Monoclinic Re2MoS4SeTe from first principles

Re2MoS4SeTe was built from Mo3S4SeTe (Cm; itself made from MoS2 by substitution) by replacing 66.7% of the Mo by Re in an ordered pattern.

Our DFT code relaxed the cell in r2SCAN+D3(BJ), with our DFT code's soft PAW datasets, plane waves to 500 eV, Gaussian smearing of 0.1 eV. That geometry also served for the hybrid HSE06+D3(BJ) (our DFT code) and TASK (VASP). A copy was also relaxed with rVV10 (our DFT code).

Computing times, on virtual CPUs of a shared AMD EPYC server
Method | k-points | One run
r2SCAN+D3(BJ) (our DFT code) | 10×10×10 | 2.1 min on 4 CPUs
r2SCAN+D3(BJ) (VASP) | 10×10×10 | not given
rVV10 (our DFT code) | 10×10×10 | 3 min on 2 CPUs
TASK (VASP) | 10×10×10 | not given
r2SCANh (our DFT code) | 5×5×5 | 80 s on 4 CPUs
HSE06+D3(BJ) (our DFT code) | 10×10×10 | 2.5 min on 16 CPUs
One run is the wall time to compute the 9-atom cell from scratch, at fixed geometry with those k-points, plus any analysis of its bands, orbitals and charges, which differs between methods.

Spin-orbit coupling is left out of the properties listed below, though the crystal holds Re and Te. The formation energy's elemental references include the S8 molecule. TASK is a meta-GGA for band gaps, whose exchange depends strongly on the kinetic energy density, with LDA correlation.

The crystal is monoclinic (Cm). Its primitive cell in extended XYZ format, in Å:
9
Lattice="0 -3.1477 0 -6.3729 1.5738 -0.0817 -1.2432 1.5738 -8.744" pbc="T T T"
S -1.497 0 -1.727
S -2.314 -1.574 -4.654
S -5.561 0 -5.26
S -5.998 1.574 -7.959
Se -2.843 0 -7.502
Re -1.226 -1.574 -8.514
Re -0.461 -1.574 -3.233
Mo -0.9 0 -5.83
Te -4.913 -1.574 -2.205

Its r2SCAN+D3(BJ) energy of mixing from Mo3S4SeTe and Re3S4SeTe in the Cm structure is −33 meV/atom.

Property | Method and value
Band gap (eV) | r2SCAN+D3(BJ) gives 0.21, HSE06+D3(BJ) gives 0.69, rVV10 gives 0.05, TASK gives 0.36
Formation energy (eV/atom) | r2SCAN+D3(BJ) gives −0.561, rVV10 gives −0.460
Volume per atom (Å³) | r2SCAN+D3(BJ) gives 19.45, rVV10 gives 20.18
Harmonic-mean electron mass (m_e) | HSE06+D3(BJ) gives 0.807, TASK gives 0.876
Harmonic-mean hole mass (m_e) | HSE06+D3(BJ) gives 0.92, TASK gives 0.91